Relaxed structures: AlB2

The outermost plane of Al on both faces of a (11-20) film of AlB2 was replaced by Sc, Zr or Cd. The film has 15 atoms in its cell. They relaxed, at the in-plane lattice that an earlier step gave it.

A (11-20) film of AlB2, about 8 Å thick, relaxed in PBEsol (GPAW):
15
Lattice="3.2525 0 0 0 5.1948 0 0 0 19.002" pbc="T T F"
Al 0 2.597 6.302
B 1.626 0.826 6.534
B 1.626 4.369 6.534
Al 0 0 7.886
B 1.626 1.743 8
B 1.626 3.452 8
B 1.626 0.852 9.501
Al 0 2.597 9.501
B 1.626 4.343 9.501
B 1.626 1.743 11.002
B 1.626 3.452 11.002
Al 0 0 11.116
B 1.626 0.826 12.468
B 1.626 4.369 12.468
Al 0 2.597 12.7

A (11-20) film of AlB2, about 8 Å thick, with Sc for the outermost Al, relaxed in PBEsol (GPAW):
15
Lattice="3.2525 0 0 0 5.1948 0 0 0 19.3864" pbc="T T F"
Sc 0 2.597 6.468
B 1.626 0.807 6.743
B 1.626 4.388 6.743
Al 0 0 8.085
B 1.626 1.741 8.186
B 1.626 3.454 8.186
B 1.626 0.855 9.693
Al 0 2.597 9.693
B 1.626 4.34 9.693
B 1.626 1.741 11.2
B 1.626 3.454 11.2
Al 0 0 11.301
B 1.626 0.807 12.644
B 1.626 4.388 12.644
Sc 0 2.597 12.918

A (11-20) film of AlB2, about 8 Å thick, with Zr for the outermost Al, relaxed in PBEsol (GPAW):
15
Lattice="3.2525 0 0 0 5.1948 0 0 0 19.3864" pbc="T T F"
Zr 0 2.597 6.508
B 1.626 0.82 6.708
B 1.626 4.375 6.708
Al 0 0 8.071
B 1.626 1.734 8.195
B 1.626 3.46 8.195
B 1.626 0.857 9.693
Al 0 2.597 9.693
B 1.626 4.338 9.693
B 1.626 1.734 11.192
B 1.626 3.46 11.192
Al 0 0 11.316
B 1.626 0.82 12.679
B 1.626 4.375 12.679
Zr 0 2.597 12.879

A (11-20) film of AlB2, about 8 Å thick, with Cd for the outermost Al, relaxed in PBEsol (GPAW):
15
Lattice="3.2525 0 0 0 5.1948 0 0 0 19.3864" pbc="T T F"
Cd 0 2.597 5.939
B 1.626 0.816 6.75
B 1.626 4.379 6.75
Al 0 0 8.089
B 1.626 1.744 8.195
B 1.626 3.451 8.195
B 1.626 0.853 9.693
Al 0 2.597 9.693
B 1.626 4.342 9.693
B 1.626 1.744 11.191
B 1.626 3.451 11.191
Al 0 0 11.298
B 1.626 0.816 12.636
B 1.626 4.379 12.636
Cd 0 2.597 13.447
